Relaxed structures: BaMg2Ga6

In BaMg2Ga6, one Ba atom in 4 was replaced by K, Sr or La. All runs used one cell of 36 atoms, in which the atoms and the lattice relaxed.

BaMg2Ga6 (Immm), relaxed in r2SCAN+D3(BJ)-ATM:
{"group": "Immm", "cell": {"a": 4.312, "b": 7.561, "c": 11.946}, "sites": [["Ba", "2a", 0, 0, 0], ["Ga", "4h", 0, 0.1643, 0.5], ["Ga", "8l", 0, 0.2939, 0.3055], ["Mg", "4j", 0, 0.5, 0.1229]]}

K substituting for Ba in BaMg2Ga6 (Immm), 1 in 4, relaxed in r2SCAN:
{"group": "Fmmm", "cell": {"a": 8.637, "b": 15.186, "c": 24.02}, "sites": [["Ba", "4b", 0, 0, 0.5], ["Ba", "8f", 0.25, 0.25, 0.25], ["Ga", "16m", 0, 0.082, 0.2502], ["Ga", "16m", 0, 0.1459, 0.3474], ["Ga", "16m", 0, 0.1466, 0.1529], ["Ga", "16o", 0.2485, 0.1675, 0], ["Ga", "32p", 0.2482, 0.1027, 0.0969], ["K", "4a", 0, 0, 0], ["Mg", "16m", 0, 0.25, 0.4381], ["Mg", "16n", 0.2497, 0, 0.3118]]}

K substituting for Ba in BaMg2Ga6 (Immm), 1 in 4, relaxed in PBEsol:
{"group": "Fmmm", "cell": {"a": 8.562, "b": 14.878, "c": 24.215}, "sites": [["Ba", "4b", 0, 0, 0.5], ["Ba", "8f", 0.25, 0.25, 0.25], ["Ga", "16m", 0, 0.0835, 0.2501], ["Ga", "16m", 0, 0.149, 0.3468], ["Ga", "16m", 0, 0.1501, 0.1535], ["Ga", "16o", 0.2483, 0.166, 0], ["Ga", "32p", 0.2482, 0.1005, 0.0967], ["K", "4a", 0, 0, 0], ["Mg", "16m", 0, 0.2494, 0.4391], ["Mg", "16n", 0.2497, 0, 0.3109]]}

K substituting for Ba in BaMg2Ga6 (Immm), 1 in 4, relaxed in r2SCAN+D3(BJ)-ATM:
{"group": "Fmmm", "cell": {"a": 8.589, "b": 15.023, "c": 23.98}, "sites": [["Ba", "4b", 0, 0, 0.5], ["Ba", "8f", 0.25, 0.25, 0.25], ["Ga", "16m", 0, 0.0825, 0.2502], ["Ga", "16m", 0, 0.1468, 0.3474], ["Ga", "16m", 0, 0.1479, 0.1531], ["Ga", "16o", 0.2481, 0.167, 0], ["Ga", "32p", 0.2478, 0.1013, 0.0967], ["K", "4a", 0, 0, 0], ["Mg", "16m", 0, 0.2499, 0.4384], ["Mg", "16n", 0.2498, 0, 0.3115]]}

Sr substituting for Ba in BaMg2Ga6 (Immm), 1 in 4, relaxed in r2SCAN:
{"group": "Fmmm", "cell": {"a": 8.623, "b": 15.066, "c": 24.056}, "sites": [["Ba", "4b", 0, 0, 0.5], ["Ba", "8f", 0.25, 0.25, 0.25], ["Ga", "16m", 0, 0.0824, 0.2502], ["Ga", "16m", 0, 0.1454, 0.348], ["Ga", "16m", 0, 0.1482, 0.153], ["Ga", "16o", 0.2455, 0.1668, 0], ["Ga", "32p", 0.2462, 0.1002, 0.0965], ["Mg", "16m", 0, 0.2491, 0.4387], ["Mg", "16n", 0.2499, 0, 0.3111], ["Sr", "4a", 0, 0, 0]]}

Sr substituting for Ba in BaMg2Ga6 (Immm), 1 in 4, relaxed in PBEsol:
{"group": "Fmmm", "cell": {"a": 8.555, "b": 14.827, "c": 24.177}, "sites": [["Ba", "4b", 0, 0, 0.5], ["Ba", "8f", 0.25, 0.25, 0.25], ["Ga", "16m", 0, 0.0837, 0.25], ["Ga", "16m", 0, 0.1474, 0.3475], ["Ga", "16m", 0, 0.1503, 0.1532], ["Ga", "16o", 0.2457, 0.1656, 0], ["Ga", "32p", 0.2464, 0.0989, 0.0964], ["Mg", "16m", 0, 0.2487, 0.4394], ["Mg", "16n", 0.2499, 0, 0.3105], ["Sr", "4a", 0, 0, 0]]}

Sr substituting for Ba in BaMg2Ga6 (Immm), 1 in 4, relaxed in r2SCAN+D3(BJ)-ATM:
{"group": "Fmmm", "cell": {"a": 8.58, "b": 14.942, "c": 23.988}, "sites": [["Ba", "4b", 0, 0, 0.5], ["Ba", "8f", 0.25, 0.25, 0.25], ["Ga", "16m", 0, 0.0827, 0.2502], ["Ga", "16m", 0, 0.1463, 0.3479], ["Ga", "16m", 0, 0.1489, 0.153], ["Ga", "16o", 0.2454, 0.1665, 0], ["Ga", "32p", 0.2462, 0.0997, 0.0965], ["Mg", "16m", 0, 0.2491, 0.4389], ["Mg", "16n", 0.2499, 0, 0.3109], ["Sr", "4a", 0, 0, 0]]}

La substituting for Ba in BaMg2Ga6 (Immm), 1 in 4, relaxed in r2SCAN:
{"group": "Fmmm", "cell": {"a": 8.623, "b": 14.976, "c": 24.042}, "sites": [["Ba", "4b", 0, 0, 0.5], ["Ba", "8f", 0.25, 0.25, 0.25], ["Ga", "16m", 0, 0.0827, 0.2504], ["Ga", "16m", 0, 0.1442, 0.349], ["Ga", "16m", 0, 0.1479, 0.1527], ["Ga", "16o", 0.2427, 0.166, 0], ["Ga", "32p", 0.2443, 0.0975, 0.0958], ["La", "4a", 0, 0, 0], ["Mg", "16m", 0, 0.2493, 0.4393], ["Mg", "16n", 0.2495, 0, 0.1896]]}

La substituting for Ba in BaMg2Ga6 (Immm), 1 in 4, relaxed in PBEsol:
{"group": "Fmmm", "cell": {"a": 8.527, "b": 14.779, "c": 24.161}, "sites": [["Ba", "4b", 0, 0, 0.5], ["Ba", "8f", 0.25, 0.25, 0.25], ["Ga", "16m", 0, 0.084, 0.2502], ["Ga", "16m", 0, 0.1456, 0.3486], ["Ga", "16m", 0, 0.1507, 0.1531], ["Ga", "16o", 0.243, 0.1648, 0], ["Ga", "32p", 0.2435, 0.0962, 0.0956], ["La", "4a", 0, 0, 0], ["Mg", "16m", 0, 0.2487, 0.4399], ["Mg", "16n", 0.2497, 0, 0.1899]]}

La substituting for Ba in BaMg2Ga6 (Immm), 1 in 4, relaxed in r2SCAN+D3(BJ)-ATM:
{"group": "Fmmm", "cell": {"a": 8.576, "b": 14.863, "c": 23.968}, "sites": [["Ba", "4b", 0, 0, 0.5], ["Ba", "8f", 0.25, 0.25, 0.25], ["Ga", "16m", 0, 0.083, 0.2503], ["Ga", "16m", 0, 0.1451, 0.3488], ["Ga", "16m", 0, 0.1489, 0.1528], ["Ga", "16o", 0.243, 0.1658, 0], ["Ga", "32p", 0.2444, 0.0973, 0.0959], ["La", "4a", 0, 0, 0], ["Mg", "16m", 0, 0.2492, 0.4395], ["Mg", "16n", 0.2496, 0, 0.1897]]}
